Orthorhombic Mn3Pb from first principles

Mn3Pb was modelled from Ti3Sn (Cmcm) by replacing Sn by Pb, then replacing Ti by Mn.

The geometry is from PBEsol (420 eV cutoff) under symmetry constraints. Values from the machine-learned potential SevenNet-0 and r2SCAN follow a separate relaxation.

Computing times, on virtual CPUs of a shared AMD EPYC server
Method | k-points | One run
PBEsol | 7×7×8 | 92 s on 1 CPU
r2SCAN | 7×7×8 | 59 s on 2 CPUs
SevenNet-0 | n/a | under 1 s on 1 CPU
One run is the wall time to compute the 8-atom cell from scratch, at fixed geometry with those k-points, plus any analysis of its bands, orbitals and charges, which differs between methods.

The relaxed crystal lies within 0.1 Å of the higher symmetry P63/mmc. In a test of crystals so near a higher symmetry, about one in twenty had stopped over 1 meV per atom short of its minimum. The formation energy's elemental references include antiferromagnetic fcc Mn. The density of states is a broadened average over interpolated bands, and can be 20% or more from the value at the Fermi level itself. Bulk Mn3Pb was computed with parallel spins. At its relaxed geometry under PBEsol, the lower of two antiparallel starts ends within 15 meV per magnetic atom, so the true order is left open.

data_Mn3Pb
_symmetry_space_group_name_H-M 'Cmcm'
_symmetry_Int_Tables_number 63
_cell_length_a 5.513
_cell_length_b 9.549
_cell_length_c 4.266
_cell_angle_alpha 90
_cell_angle_beta 90
_cell_angle_gamma 90
loop_
_atom_site_label
_atom_site_fract_x
_atom_site_fract_y
_atom_site_fract_z
Mn1 0 0.1455 0.25
Mn2 0.2846 0.4281 0.25
Pb1 0 0.6662 0.25

Property | Method and value
Formation energy (eV/atom) | PBEsol gives 0.419, SevenNet-0 gives 0.431
Spin moment per atom (μB) | PBEsol gives 1.23, r2SCAN gives 2.96
Volume per atom (Å³) | PBEsol gives 14.04, SevenNet-0 gives 16.86
Bulk modulus (GPa) | PBEsol gives 127, SevenNet-0 gives 66
Density of states at E_F (states/eV per atom) | PBEsol gives 1.32, r2SCAN gives 0.70
Shear modulus (GPa) | PBEsol gives 60, SevenNet-0 gives 37
Debye temperature from elasticity (K) | PBEsol gives 322, SevenNet-0 gives 260
Highest phonon at Γ (cm⁻¹) | PBEsol gives 255, SevenNet-0 gives 193

It has no band gap in PBEsol, and the states at the Fermi level are mainly Mn d.

At 0 K, PBEsol finds no imaginary vibration at the zone centre. In PBEsol it is unstable against its elements.